Relaxed structures: NbTi3C4

Biaxial strain was applied to NbTi3C4 in the (0001) plane. Positive strain is tensile. Indices refer to the conventional cell of the ordered crystal (R-3m). On the cubic axes of the simpler crystal in which Ti and Nb aren't told apart, (0001) is of the type {111}. The atoms and the rest of the lattice relaxed, so that the only stress is the imposed one.

NbTi3C4 (R-3m), -2% biaxial strain in the (0001) plane, relaxed in LDA (VASP):
{"group": "R-3m", "cell": {"a": 2.991, "c": 30.162}, "sites": [["C", "6c", 0, 0, 0.1256], ["C", "6c", 0, 0, 0.3769], ["Nb", "3a", 0, 0, 0], ["Ti", "3b", 0, 0, 0.5], ["Ti", "6c", 0, 0, 0.2484]]}

NbTi3C4 (R-3m), -1% biaxial strain in the (0001) plane, relaxed in LDA (VASP):
{"group": "R-3m", "cell": {"a": 3.022, "c": 29.973}, "sites": [["C", "6c", 0, 0, 0.1256], ["C", "6c", 0, 0, 0.3768], ["Nb", "3a", 0, 0, 0], ["Ti", "3b", 0, 0, 0.5], ["Ti", "6c", 0, 0, 0.2484]]}

NbTi3C4 (R-3m), +1% biaxial strain in the (0001) plane, relaxed in LDA (VASP):
{"group": "R-3m", "cell": {"a": 3.083, "c": 29.599}, "sites": [["C", "6c", 0, 0, 0.1255], ["C", "6c", 0, 0, 0.3766], ["Nb", "3a", 0, 0, 0], ["Ti", "3b", 0, 0, 0.5], ["Ti", "6c", 0, 0, 0.2483]]}

NbTi3C4 (R-3m), +2% biaxial strain in the (0001) plane, relaxed in LDA (VASP):
{"group": "R-3m", "cell": {"a": 3.114, "c": 29.417}, "sites": [["C", "6c", 0, 0, 0.1255], ["C", "6c", 0, 0, 0.3765], ["Nb", "3a", 0, 0, 0], ["Ti", "3b", 0, 0, 0.5], ["Ti", "6c", 0, 0, 0.2483]]}

NbTi3C4 (R-3m), +2% biaxial strain in the (0001) plane, other dimensions held, relaxed in LDA (VASP):
{"group": "R-3m", "cell": {"a": 3.114, "c": 29.785}, "sites": [["C", "6c", 0, 0, 0.1255], ["C", "6c", 0, 0, 0.3764], ["Nb", "3a", 0, 0, 0], ["Ti", "3b", 0, 0, 0.5], ["Ti", "6c", 0, 0, 0.2483]]}
